Relaxed structures: PdTe2

The amount of Cd in PdTe2 was varied, by putting it in place of one Pd atom in cells of 54, 27 and 18 atoms. In each cell the atoms and the lattice relaxed.

PdTe2 (P-3m1), relaxed in revTPSS (VASP):
{"group": "P-3m1", "cell": {"a": 4.04, "c": 5.164}, "sites": [["Pd", "1a", 0, 0, 0], ["Te", "2d", "1/3", "2/3", 0.7365]]}

PdTe2 (P-3m1), relaxed in HSEsol (our DFT code):
{"group": "P-3m1", "cell": {"a": 4.019, "c": 5.083}, "sites": [["Pd", "1a", 0, 0, 0], ["Te", "2d", "1/3", "2/3", 0.7365]]}

Cd substituting for Pd in PdTe2 (P-3m1), 5.56% Cd, relaxed in r2SCAN (our DFT code):
{"group": "R-3m", "cell": {"a": 12.264, "c": 31.496}, "sites": [["Cd", "3a", 0, 0, 0], ["Pd", "3b", 0, 0, 0.5], ["Pd", "6c", 0, 0, 0.1661], ["Pd", "6c", 0, 0, 0.3332], ["Pd", "18f", 0, 0.3356, 0], ["Pd", "18g", 0, 0.3338, 0.5], ["Te", "18h", 0.0955, 0.5477, 0.7128], ["Te", "18h", 0.1101, 0.2202, 0.5426], ["Te", "18h", 0.1108, 0.2217, 0.2095], ["Te", "18h", 0.1109, 0.5554, 0.3766], ["Te", "18h", 0.111, 0.222, 0.3768], ["Te", "18h", 0.111, 0.5555, 0.5438]]}

Cd substituting for Pd in PdTe2 (P-3m1), 5.56% Cd, relaxed in PBEsol (our DFT code):
{"group": "R-3m", "cell": {"a": 12.173, "c": 30.459}, "sites": [["Cd", "3a", 0, 0, 0], ["Pd", "3b", 0, 0, 0.5], ["Pd", "6c", 0, 0, 0.1662], ["Pd", "6c", 0, 0, 0.3333], ["Pd", "18f", 0, 0.3354, 0], ["Pd", "18g", 0, 0.3339, 0.5], ["Te", "18h", 0.0959, 0.5479, 0.7135], ["Te", "18h", 0.1102, 0.2204, 0.5436], ["Te", "18h", 0.1109, 0.2218, 0.3779], ["Te", "18h", 0.1109, 0.2218, 0.2106], ["Te", "18h", 0.1111, 0.2222, 0.878], ["Te", "18h", 0.1111, 0.2222, 0.711]]}

Cd substituting for Pd in PdTe2 (P-3m1), 5.56% Cd, relaxed in HSE06 (our DFT code):
{"group": "R-3m", "cell": {"a": 12.222, "c": 30.99}, "sites": [["Cd", "3a", 0, 0, 0], ["Pd", "3b", 0, 0, 0.5], ["Pd", "6c", 0, 0, 0.1658], ["Pd", "6c", 0, 0, 0.3334], ["Pd", "18f", 0, 0.3358, 0], ["Pd", "18g", 0, 0.3338, 0.5], ["Te", "18h", 0.0946, 0.5473, 0.7129], ["Te", "18h", 0.1099, 0.2197, 0.5425], ["Te", "18h", 0.1107, 0.5554, 0.3765], ["Te", "18h", 0.1107, 0.2215, 0.2093], ["Te", "18h", 0.1108, 0.5554, 0.5439], ["Te", "18h", 0.111, 0.222, 0.3769]]}

Cd substituting for Pd in PdTe2 (P-3m1), 11.1% Cd, relaxed in r2SCAN (our DFT code):
{"group": "R-3m", "cell": {"a": 12.321, "c": 15.785}, "sites": [["Cd", "3a", 0, 0, 0], ["Pd", "6c", 0, 0, 0.3355], ["Pd", "18f", 0, 0.3366, 0], ["Te", "18h", 0.0945, 0.5472, 0.5772], ["Te", "18h", 0.1103, 0.2206, 0.5775], ["Te", "18h", 0.1106, 0.2212, 0.2487]]}

Cd substituting for Pd in PdTe2 (P-3m1), 11.1% Cd, relaxed in PBEsol (our DFT code):
{"group": "R-3m", "cell": {"a": 12.218, "c": 15.261}, "sites": [["Cd", "3a", 0, 0, 0], ["Pd", "6c", 0, 0, 0.3338], ["Pd", "18f", 0, 0.3362, 0], ["Te", "18h", 0.0963, 0.5482, 0.5754], ["Te", "18h", 0.1105, 0.221, 0.5768], ["Te", "18h", 0.1108, 0.2216, 0.245]]}

Cd substituting for Pd in PdTe2 (P-3m1), 11.1% Cd, relaxed in HSE06 (our DFT code):
{"group": "R-3m", "cell": {"a": 12.292, "c": 15.499}, "sites": [["Cd", "3a", 0, 0, 0], ["Pd", "6c", 0, 0, 0.3354], ["Pd", "18f", 0, 0.3371, 0], ["Te", "18h", 0.0932, 0.5466, 0.5773], ["Te", "18h", 0.11, 0.22, 0.5771], ["Te", "18h", 0.1106, 0.2211, 0.2487]]}

Cd substituting for Pd in PdTe2 (P-3m1), 16.7% Cd, relaxed in r2SCAN (our DFT code):
{"group": "P-31m", "cell": {"a": 7.137, "c": 10.59}, "sites": [["Cd", "1a", 0, 0, 0], ["Pd", "1b", 0, 0, 0.5], ["Pd", "2c", "1/3", "2/3", 0], ["Pd", "2d", "1/3", "2/3", 0.5], ["Te", "6k", 0, 0.3312, 0.626], ["Te", "6k", 0, 0.3591, 0.1368]]}

Cd substituting for Pd in PdTe2 (P-3m1), 16.7% Cd, relaxed in PBEsol (our DFT code):
{"group": "P-31m", "cell": {"a": 7.076, "c": 10.214}, "sites": [["Cd", "1a", 0, 0, 0], ["Pd", "1b", 0, 0, 0.5], ["Pd", "2c", "1/3", "2/3", 0], ["Pd", "2d", "1/3", "2/3", 0.5], ["Te", "6k", 0, 0.3311, 0.63], ["Te", "6k", 0, 0.3569, 0.1407]]}

Cd substituting for Pd in PdTe2 (P-3m1), 16.7% Cd, relaxed in rev-vdW-DF2 (VASP):
{"group": "P-31m", "cell": {"a": 7.136, "c": 10.408}, "sites": [["Cd", "1a", 0, 0, 0], ["Pd", "1b", 0, 0, 0.5], ["Pd", "2c", "1/3", "2/3", 0], ["Pd", "2d", "1/3", "2/3", 0.5], ["Te", "6k", 0, 0.3309, 0.6297], ["Te", "6k", 0, 0.3574, 0.1404]]}

Cd substituting for Pd in PdTe2 (P-3m1), 16.7% Cd, relaxed in revTPSS (VASP):
{"group": "P-31m", "cell": {"a": 7.087, "c": 10.406}, "sites": [["Cd", "1a", 0, 0, 0], ["Pd", "1b", 0, 0, 0.5], ["Pd", "2c", "1/3", "2/3", 0], ["Pd", "2d", "1/3", "2/3", 0.5], ["Te", "6k", 0, 0.3308, 0.3728], ["Te", "6k", 0, 0.3588, 0.8614]]}

Cd substituting for Pd in PdTe2 (P-3m1), 16.7% Cd, relaxed in HSE06 (our DFT code):
{"group": "P-31m", "cell": {"a": 7.122, "c": 10.419}, "sites": [["Cd", "1a", 0, 0, 0], ["Pd", "1b", 0, 0, 0.5], ["Pd", "2c", "1/3", "2/3", 0], ["Pd", "2d", "1/3", "2/3", 0.5], ["Te", "6k", 0, 0.331, 0.6252], ["Te", "6k", 0, 0.361, 0.1369]]}

Cd substituting for Pd in PdTe2 (P-3m1), 16.7% Cd, relaxed in HSEsol (our DFT code):
{"group": "P-31m", "cell": {"a": 7.055, "c": 10.242}, "sites": [["Cd", "1a", 0, 0, 0], ["Pd", "1b", 0, 0, 0.5], ["Pd", "2c", "1/3", "2/3", 0], ["Pd", "2d", "1/3", "2/3", 0.5], ["Te", "6k", 0, 0.331, 0.6269], ["Te", "6k", 0, 0.3592, 0.1383]]}
